Tetragonal CaZr4N5 from first principles

CaZr4N5 was modelled from MgZr4N5 (I4/m) by replacing Mg by Ca.

How was it computed?
r2SCAN: meta-GGA DFT (our DFT code), gave the structure
PBEsol: plane-wave DFT (our DFT code), relaxed for itself
PET-OMat-S: machine-learned potential, relaxed for itself

Computing times, on virtual CPUs of a shared AMD EPYC server
Method | k-points | One run
r2SCAN (our DFT code) | 8×8×8 | 59 s on 1 CPU
PBEsol (our DFT code) | 8×8×8 | 38 s on 1 CPU
MS0 (VASP) | 8×8×8 | not given
r2SCAN+rVV10 (our DFT code) | 8×8×8 | 80 s on 1 CPU
HSE06 (our DFT code) | 8×8×8 | 46 s on 8 CPUs
PET-OMat-S | n/a | under 1 s on 1 CPU
One run is the wall time to compute the 10-atom cell from scratch, at fixed geometry with those k-points, plus any analysis of its bands, orbitals and charges, which differs between methods.

The density of states is a broadened average over interpolated bands, and can be 20% or more from the value at the Fermi level itself.

What does the calculation predict?
Formation energy (eV/atom): r2SCAN gives −1.864, PBEsol gives −1.821, PET-OMat-S gives −1.711
Volume per atom (Å³): r2SCAN gives 12.35, PBEsol gives 12.07, PET-OMat-S gives 12.46
Bulk modulus (GPa): PET-OMat-S gives 207
Density of states at E_F (states/eV per atom): r2SCAN gives 0.25, PBEsol gives 0.26
Highest phonon at Γ (cm⁻¹): PBEsol gives 568, PET-OMat-S gives 554

It has no band gap in r2SCAN, and the states at the Fermi level are mainly Zr d. It has none in HSE06 either.

What is known of its stability?
At 0 K, PBEsol finds no imaginary vibration at the zone centre.

Where are the atoms?
data_CaZr4N5
_symmetry_space_group_name_H-M 'I4/m'
_symmetry_Int_Tables_number 87
_cell_length_a 7.31
_cell_length_b 7.31
_cell_length_c 4.623
_cell_angle_alpha 90
_cell_angle_beta 90
_cell_angle_gamma 90
loop_
_atom_site_label
_atom_site_fract_x
_atom_site_fract_y
_atom_site_fract_z
N1 0 0 0.5
N2 0.3099 0.1006 0
Ca1 0 0 0
Zr1 0.2005 0.3968 0